Computed properties of La3Y3Mg2InAl3 (Imm2)

This crystal was built from LaYAgZn (F-43m) by replacing Ag by In, then replacing Zn by Al, then replacing 66.7% of the In by Mg in an ordered pattern.

Structure relaxed by r2SCAN in a DFT program. Relaxed separately: PBEsol and the machine-learned potential PET-OMat-S.

Computing times, on virtual CPUs of a shared AMD EPYC server
Method | k-points | One run
r2SCAN | 6×6×6 | 2.6 min on 1 CPU
PBEsol | 6×6×6 | 86 s on 1 CPU
PET-OMat-S | n/a | 1.4 s on 1 CPU
One run is the wall time to compute the 12-atom cell from scratch, at fixed geometry with those k-points, plus any analysis of its bands, orbitals and charges, which differs between methods.

The density of states is a broadened average over interpolated bands, and can be 20% or more from the value at the Fermi level itself.

The crystal is orthorhombic (Imm2). Its primitive cell in POSCAR format:
La3Y3Mg2InAl3
1.0
0 -3.7884 3.7884
-7.5609 0 0
3.7805 -3.7936 -7.582
Al Y Mg In La
3 3 2 1 3
Direct
0.8391 0.5887 0.6782
0.1667 0.9175 0.3333
0.4942 0.2438 0.9885
0.6667 0.1715 0.3333
0.0019 0.4992 0.0038
0.3315 0.8288 0.6629
0.4993 0.75 0.9987
0.834 0.0846 0.668
0.1667 0.4157 0.3333
0.0005 0.0004 0.001
0.3328 0.3328 0.6657
0.6667 0.6669 0.3333

Formation energy (eV/atom): r2SCAN gives −0.378, PBEsol gives −0.331, PET-OMat-S gives −0.333
Volume per atom (Å³): r2SCAN gives 27.15, PBEsol gives 26.08, PET-OMat-S gives 27.05
Bulk modulus (GPa): PBEsol gives 54, PET-OMat-S gives 47
Density of states within 0.4 eV of E_F (states/eV per atom): r2SCAN gives 0.57, PBEsol gives 0.67

It has no band gap in r2SCAN, and the states at the Fermi level are mainly Y d and La d.

At 0 K, r2SCAN finds no imaginary vibration at the zone centre. Its r2SCAN energy of mixing from LaYInAl and LaYMgAl in the F-43m structure is −6 meV/atom.